Relaxed structures: La3In2

Films of La3In2 with (010) faces were cut to different thicknesses. Each has the bulk's composition, and bare surfaces. The in-plane lattice was held at the bulk's, and all atoms relaxed.

The (010) surface of La3In2 (Immm), 3.7 Å film, relaxed in r2SCAN (VASP):
5
Lattice="8.1463 0 0 0 5.3231 0 0 0 15.9252" pbc="T T F"
In 0 2.662 6.488
La 1.508 0 7.963
La 6.638 0 7.963
La 4.073 2.662 7.963
In 0 2.662 9.437

The (010) surface of La3In2 (Immm), 3.7 Å film, relaxed in PBEsol (Quantum ESPRESSO):
5
Lattice="7.8865 0 0 0 5.2531 0 0 0 15.9252" pbc="T T F"
In 0 2.627 6.496
La 1.508 0 7.963
La 6.378 0 7.963
La 3.943 2.627 7.963
In 0 2.627 9.429

The (010) surface of La3In2 (Immm), 7.4 Å film, relaxed in r2SCAN (VASP):
10
Lattice="8.1463 0 0 0 5.3231 0 0 0 19.6141" pbc="T T F"
In 0 2.662 6.541
La 1.578 0 7.805
La 6.568 0 7.805
La 4.073 2.662 8.281
In 0 2.662 9.474
In 4.073 0 10.14
La 0 0 11.333
La 2.495 2.662 11.809
La 5.652 2.662 11.809
In 4.073 0 13.073

The (010) surface of La3In2 (Immm), 7.4 Å film, relaxed in PBEsol (Quantum ESPRESSO):
10
Lattice="7.8865 0 0 0 5.2531 0 0 0 19.6141" pbc="T T F"
In 0 2.627 6.508
La 1.585 0 7.781
La 6.301 0 7.781
La 3.943 2.627 8.351
In 0 2.627 9.408
In 3.943 0 10.206
La 0 0 11.263
La 2.358 2.627 11.833
La 5.528 2.627 11.833
In 3.943 0 13.106

The (010) surface of La3In2 (Immm), 11.1 Å film, relaxed in r2SCAN (VASP):
15
Lattice="8.1463 0 0 0 5.3231 0 0 0 23.303" pbc="T T F"
In 0 2.662 6.548
La 1.566 0 7.829
La 6.58 0 7.829
La 4.073 2.662 8.082
In 0 2.662 9.464
In 4.073 0 10.125
La 0 0 11.651
La 2.52 2.662 11.651
La 5.626 2.662 11.651
In 4.073 0 13.178
In 0 2.662 13.839
La 4.073 2.662 15.221
La 1.566 0 15.474
La 6.58 0 15.474
In 0 2.662 16.755

The (010) surface of La3In2 (Immm), 11.1 Å film, relaxed in PBEsol (Quantum ESPRESSO):
15
Lattice="7.8865 0 0 0 5.2531 0 0 0 23.303" pbc="T T F"
In 0 2.627 6.558
La 1.546 0 7.862
La 6.341 0 7.862
La 3.943 2.627 8.127
In 0 2.627 9.458
In 3.943 0 10.16
La 0 0 11.651
La 2.429 2.627 11.651
La 5.458 2.627 11.651
In 3.943 0 13.143
In 0 2.627 13.845
La 3.943 2.627 15.176
La 1.546 0 15.441
La 6.341 0 15.441
In 0 2.627 16.745
